Relaxed structures: Ba3Pd2Cu2

Films of Ba3Pd2Cu2 with (010) faces were cut to different thicknesses. Each has the bulk's composition, and bare surfaces. Indices refer to the conventional cell of the ordered crystal (C2/m). The in-plane lattice was held at the bulk's, and all atoms relaxed.

Ba3Pd2Cu2 (C2/m), relaxed in PBEsol:
{"group": "C2/m", "cell": {"a": 11.482, "b": 4.374, "c": 8.167, "beta": 113.82}, "sites": [["Ba", "2a", 0, 0, 0], ["Ba", "4i", 0.1771, 0, 0.6366], ["Cu", "4i", 0.1989, 0.5, 0.9401], ["Pd", "4i", 0.0165, 0.5, 0.332]]}

The (010) surface of Ba3Pd2Cu2 (C2/m), 4.4 Å film, relaxed in r2SCAN:
14
Lattice="11.2643 0.0274 0 -2.6267 7.9265 0 0 0 15.1873" pbc="T T F"
Ba 4.319 3.977 5.947
Ba 8.387 0.648 6.204
Ba 0.251 7.306 6.204
Cu 1.13 2.067 7.02
Cu 7.508 5.887 7.02
Pd 5.437 1.351 7.29
Pd 3.201 6.603 7.29
Pd 10.146 2.653 7.897
Pd -1.509 5.301 7.897
Cu 3.189 1.91 8.168
Cu 5.449 6.044 8.168
Ba 7.196 3.356 8.983
Ba 1.442 4.598 8.983
Ba 0 0 9.24

The (010) surface of Ba3Pd2Cu2 (C2/m), 4.4 Å film, relaxed in PBEsol:
14
Lattice="11.0807 0.0012 0 -2.6018 7.7416 0 0 0 15.1873" pbc="T T F"
Ba 4.239 3.871 5.978
Ba 8.256 0.623 6.216
Ba 0.223 7.119 6.216
Cu 1.111 2.024 6.992
Cu 7.368 5.719 6.992
Pd 5.366 1.324 7.295
Pd 3.113 6.419 7.295
Pd 9.954 2.548 7.892
Pd -1.475 5.194 7.892
Cu 3.128 1.847 8.196
Cu 5.351 5.895 8.196
Ba 7.064 3.249 8.971
Ba 1.414 4.494 8.971
Ba 0 0 9.209

The (010) surface of Ba3Pd2Cu2 (C2/m), 6.6 Å film, relaxed in r2SCAN:
21
Lattice="11.2643 0.0274 0 -2.6267 7.9265 0 0 0 17.3745" pbc="T T F"
Ba 7.852 0.525 6.329
Ba 0.786 7.428 6.329
Pd 10.271 2.651 6.557
Pd -1.633 5.303 6.557
Cu 1.446 2.061 6.713
Ba 4.319 3.977 6.666
Cu 7.191 5.893 6.713
Ba 0 0 8.687
Pd 5.371 1.381 8.687
Cu 2.851 1.794 8.687
Ba 8.093 3.687 8.687
Ba 0.544 4.267 8.687
Cu 5.787 6.16 8.687
Pd 3.267 6.573 8.687
Cu 1.446 2.061 10.662
Ba 4.319 3.977 10.708
Cu 7.191 5.893 10.662
Pd 10.271 2.651 10.817
Pd -1.633 5.303 10.817
Ba 7.852 0.525 11.045
Ba 0.786 7.428 11.045

The (010) surface of Ba3Pd2Cu2 (C2/m), 6.6 Å film, relaxed in PBEsol:
21
Lattice="11.0807 0.0012 0 -2.6018 7.7416 0 0 0 17.3745" pbc="T T F"
Ba 7.699 0.522 6.387
Ba 0.78 7.221 6.387
Pd 10.061 2.536 6.624
Pd -1.583 5.206 6.624
Cu 1.424 1.99 6.699
Ba 4.239 3.871 6.702
Cu 7.055 5.753 6.699
Ba 0 0 8.687
Pd 5.31 1.358 8.687
Cu 2.799 1.739 8.687
Ba 7.923 3.599 8.687
Ba 0.556 4.144 8.687
Cu 5.68 6.004 8.687
Pd 3.168 6.385 8.687
Cu 1.424 1.99 10.676
Ba 4.239 3.871 10.673
Cu 7.055 5.753 10.676
Pd 10.061 2.536 10.75
Pd -1.583 5.206 10.75
Ba 7.699 0.522 10.988
Ba 0.78 7.221 10.988

The (010) surface of Ba3Pd2Cu2 (C2/m), 8.7 Å film, relaxed in r2SCAN:
28
Lattice="11.2643 0.0274 0 -2.6267 7.9265 0 0 0 19.5618" pbc="T T F"
Ba 7.883 0.467 6.222
Ba 0.754 7.487 6.222
Ba 4.319 3.977 6.568
Cu 1.338 2.137 6.727
Cu 7.3 5.817 6.727
Pd 10.141 2.612 6.799
Pd -1.504 5.342 6.799
Pd 5.276 1.378 8.236
Pd 3.362 6.576 8.236
Cu 2.764 1.893 8.647
Cu 5.874 6.061 8.647
Ba 0 0 8.737
Ba 8.08 3.648 8.854
Ba 0.557 4.306 8.854
Ba 7.503 0.356 10.708
Ba 1.135 7.597 10.708
Ba 4.319 3.977 10.824
Cu 1.555 2.084 10.914
Cu 7.082 5.87 10.914
Pd 10.307 2.627 11.326
Pd -1.669 5.327 11.326
Pd 5.442 1.393 12.762
Cu 2.981 1.84 12.835
Cu 5.657 6.114 12.835
Pd 3.196 6.561 12.762
Ba 0 0 12.994
Ba 7.7 3.537 13.34
Ba 0.938 4.417 13.34

The (010) surface of Ba3Pd2Cu2 (C2/m), 8.7 Å film, relaxed in PBEsol:
28
Lattice="11.0807 0.0012 0 -2.6018 7.7416 0 0 0 19.5618" pbc="T T F"
Ba 7.739 0.448 6.286
Ba 0.74 7.294 6.286
Ba 4.239 3.871 6.61
Cu 1.311 2.088 6.747
Cu 7.168 5.655 6.747
Pd 9.937 2.51 6.851
Pd -1.459 5.232 6.851
Pd 5.217 1.35 8.263
Pd 3.262 6.393 8.263
Cu 2.722 1.847 8.665
Cu 5.757 5.896 8.665
Ba 0 0 8.758
Ba 7.929 3.532 8.876
Ba 0.55 4.211 8.876
Ba 7.391 0.341 10.685
Ba 1.088 7.402 10.685
Ba 4.239 3.871 10.804
Cu 1.518 2.024 10.897
Cu 6.961 5.719 10.897
Pd 10.103 2.523 11.298
Pd -1.624 5.22 11.298
Pd 5.383 1.362 12.711
Pd 3.096 6.381 12.711
Cu 2.928 1.783 12.814
Cu 5.551 5.959 12.814
Ba 0 0 12.952
Ba 7.581 3.424 13.276
Ba 0.898 4.318 13.276

The (010) surface of Ba3Pd2Cu2 (C2/m), 10.9 Å film, relaxed in r2SCAN:
35
Lattice="11.2643 0.0274 0 -2.6267 7.9265 0 0 0 21.749" pbc="T T F"
Ba 7.901 0.499 6.239
Ba 0.737 7.455 6.239
Ba 4.319 3.977 6.601
Cu 1.407 2.11 6.681
Pd 10.213 2.633 6.663
Pd -1.576 5.321 6.663
Cu 7.231 5.843 6.681
Pd 5.315 1.367 8.344
Pd 3.323 6.587 8.344
Cu 2.808 1.857 8.642
Cu 5.829 6.097 8.642
Ba 0 0 8.709
Ba 8.079 3.669 8.745
Ba 0.558 4.285 8.745
Ba 7.455 0.332 10.875
Cu 1.645 2.036 10.875
Pd 10.289 2.396 10.875
Ba 4.319 3.977 10.875
Pd -1.651 5.558 10.875
Cu 6.992 5.918 10.875
Ba 1.182 7.621 10.875
Ba 0 0 13.04
Ba 8.079 3.669 13.004
Ba 0.558 4.285 13.004
Cu 2.808 1.857 13.107
Cu 5.829 6.097 13.107
Pd 5.315 1.367 13.405
Pd 3.323 6.587 13.405
Cu 1.407 2.11 15.068
Pd 10.213 2.633 15.086
Ba 4.319 3.977 15.148
Pd -1.576 5.321 15.086
Cu 7.231 5.843 15.068
Ba 7.901 0.499 15.51
Ba 0.737 7.455 15.51

The (010) surface of Ba3Pd2Cu2 (C2/m), 10.9 Å film, relaxed in PBEsol:
35
Lattice="11.0807 0.0012 0 -2.6018 7.7416 0 0 0 21.749" pbc="T T F"
Ba 7.748 0.489 6.322
Ba 0.731 7.254 6.322
Ba 4.239 3.871 6.647
Cu 1.382 2.045 6.717
Cu 7.097 5.698 6.717
Pd 10.012 2.526 6.765
Pd -1.533 5.217 6.765
Pd 5.255 1.343 8.375
Pd 3.223 6.399 8.375
Ba 0 0 8.745
Cu 2.768 1.799 8.675
Cu 5.711 5.944 8.675
Ba 7.903 3.555 8.781
Ba 0.575 4.188 8.781
Ba 7.335 0.335 10.875
Cu 1.597 1.968 10.875
Pd 10.092 2.375 10.875
Ba 4.239 3.871 10.875
Pd -1.613 5.368 10.875
Cu 6.882 5.775 10.875
Ba 1.144 7.408 10.875
Ba 0 0 13.004
Ba 7.903 3.555 12.968
Ba 0.575 4.188 12.968
Cu 2.768 1.799 13.074
Cu 5.711 5.944 13.074
Pd 5.255 1.343 13.374
Pd 3.223 6.399 13.374
Cu 1.382 2.045 15.032
Pd 10.012 2.526 14.984
Pd -1.533 5.217 14.984
Cu 7.097 5.698 15.032
Ba 4.239 3.871 15.102
Ba 7.748 0.489 15.427
Ba 0.731 7.254 15.427
